Relaxed structures: SnSi2

In SnSi2, every Sn atom was replaced by C, Ge or Pb. Each began in the structure of SnSi2, and the atoms and the lattice relaxed within its symmetry.

GeSi2 (P3m1), relaxed in PBE (GPAW):
{"group": "P3m1", "cell": {"a": 3.935, "c": 9.638}, "sites": [["Ge", "1a", 0, 0, 0.4981], ["Ge", "1b", "1/3", "2/3", 0.8351], ["Si", "1a", 0, 0, 0.7498], ["Si", "1b", "1/3", "2/3", 0.0877], ["Si", "1c", "2/3", "1/3", 0.1668], ["Si", "1c", "2/3", "1/3", 0.4124]]}

GeSi2 (P3m1), held on the lattice of SnSi2, relaxed in PBE (GPAW):
{"group": "P3m1", "cell": {"a": 4.149, "c": 10.179}, "sites": [["Ge", "1a", 0, 0, 0.4974], ["Ge", "1b", "1/3", "2/3", 0.8349], ["Si", "1a", 0, 0, 0.7498], ["Si", "1b", "1/3", "2/3", 0.0881], ["Si", "1c", "2/3", "1/3", 0.1678], ["Si", "1c", "2/3", "1/3", 0.412]]}
